Relaxed structures: Ga3AlAs4

Biaxial strain was applied to Ga3AlAs4 in the (010) plane. Positive strain is tensile. Indices refer to the conventional cell of the ordered crystal (Cm). On the hexagonal axes of the simpler crystal in which Al and Ga aren't told apart, (010) is of the type {11-20}. The atoms and the rest of the lattice relaxed, so that the only stress is the imposed one.

Ga3AlAs4 (Cm), -1.5% biaxial strain in the (010) plane, relaxed in LDA (GPAW):
{"group": "Cm", "cell": {"a": 14.554, "b": 4.016, "c": 6.767, "beta": 117.69}, "sites": [["Al", "2a", 0.0007, 0.5, 0.8344], ["As", "2a", 0.0618, 0.5, 0.2322], ["As", "2a", 0.0624, 0, 0.7342], ["As", "2a", 0.3122, 0.5, 0.1417], ["As", "2a", 0.3128, 0, 0.6411], ["Ga", "2a", 0.0003, 0, 0.3354], ["Ga", "2a", 0.2495, 0.5, 0.4155], ["Ga", "2a", 0.2504, 0, 0.9153]]}

Ga3AlAs4 (Cm), -3% biaxial strain in the (010) plane, relaxed in LDA (GPAW):
{"group": "Cm", "cell": {"a": 14.332, "b": 4.065, "c": 6.664, "beta": 117.69}, "sites": [["Al", "2a", 0.0014, 0.5, 0.8375], ["As", "2a", 0.061, 0.5, 0.2376], ["As", "2a", 0.0618, 0, 0.7402], ["As", "2a", 0.3117, 0.5, 0.1351], ["As", "2a", 0.3124, 0, 0.6343], ["Ga", "2a", 0.0008, 0, 0.3387], ["Ga", "2a", 0.2499, 0.5, 0.4134], ["Ga", "2a", 0.251, 0, 0.9132]]}

Ga3AlAs4 (Cm), -4.5% biaxial strain in the (010) plane, relaxed in LDA (GPAW):
{"group": "Cm", "cell": {"a": 14.111, "b": 4.125, "c": 6.561, "beta": 117.69}, "sites": [["Al", "2a", 0.0021, 0.5, 0.8434], ["As", "2a", 0.0601, 0.5, 0.2466], ["As", "2a", 0.0614, 0, 0.7502], ["As", "2a", 0.3111, 0.5, 0.1249], ["As", "2a", 0.312, 0, 0.6235], ["Ga", "2a", 0.0013, 0, 0.3452], ["Ga", "2a", 0.2502, 0.5, 0.4081], ["Ga", "2a", 0.2518, 0, 0.9081]]}

Ga3AlAs4 (Cm), -4.5% biaxial strain in the (010) plane, other dimensions held, relaxed in LDA (GPAW):
{"group": "Cm", "cell": {"a": 14.111, "b": 3.975, "c": 6.561, "beta": 117.69}, "sites": [["Al", "2a", 0.0013, 0.5, 0.8403], ["As", "2a", 0.0607, 0.5, 0.24], ["As", "2a", 0.0624, 0, 0.7439], ["As", "2a", 0.3118, 0.5, 0.1327], ["As", "2a", 0.3127, 0, 0.6311], ["Ga", "2a", 0.0006, 0, 0.3423], ["Ga", "2a", 0.2493, 0.5, 0.4097], ["Ga", "2a", 0.2514, 0, 0.91]]}
